Orthorhombic Os4Si3Ge3 from first principles

Os4Si3Ge3 was modelled from Ru2Ge3 (P-4c2) by replacing 50% of the Ge by Si in an ordered pattern, then replacing Ru by Os.

Structure relaxed by r2SCAN in the program VASP. Also run on that structure: the hybrid HSE06 (VASP). Relaxed separately: PBEsol (GPAW).

Computing times, on virtual CPUs of a shared Intel Xeon server
Method | k-points | One run
r2SCAN (VASP) | 4×4×3 | not given
r2SCAN (GPAW) | 4×4×3 | 5.2 min on 8 CPUs
PBEsol (GPAW) | 4×4×3 | 2 min on 8 CPUs
MS1 (VASP) | 4×4×3 | not given
GLLB-SC (GPAW) | 4×4×3 | 4.3 min on 2 CPUs
HSEsol (VASP) | 2×2×1 | not given
HSE06 (VASP) | 2×2×1 | not given
One run is the wall time to compute the 20-atom cell from scratch, at fixed geometry with those k-points, plus any analysis of its bands, orbitals and charges, which differs between methods.

A machine-learned potential finds that this structure, once disturbed, distorts and gains at least 25 meV per atom. Spin-orbit coupling is left out of the properties listed below, though the crystal holds Os.

Property | Method and value
Band gap (eV) | r2SCAN gives 0.90, HSE06 gives 1.38, PBEsol gives 0.73
Formation energy (eV/atom) | r2SCAN gives −0.219, PBEsol gives −0.266
Volume per atom (Å³) | r2SCAN gives 14.80, PBEsol gives 14.64
Harmonic-mean hole mass (m_e) | r2SCAN gives 0.26, PBEsol gives 0.25

In r2SCAN the gap is direct; the conduction edge is mainly Os d.

At 0 K, the machine-learned potential PET-OMat-S+D3(BJ) finds it unstable, with imaginary vibration at the zone centre (down to 26i cm⁻¹).

{"space_group": "C222 (No. 21)", "abc_angstrom": [8.051, 8.086, 9.093], "angles": [90, 90, 90], "sites": [["Si", "4g", 0, 0.3298, 0], ["Ge", "4f", 0.3311, 0, 0.5], ["Si", "8l", 0.0728, 0.2214, 0.3424], ["Ge", "8l", 0.286, 0.5682, 0.1665], ["Os", "2a", 0, 0, 0], ["Os", "2d", 0, 0, 0.5], ["Os", "4j", 0, 0.5, 0.247], ["Os", "4k", 0.25, 0.25, 0.1289], ["Os", "4k", 0.25, 0.25, 0.6194]]}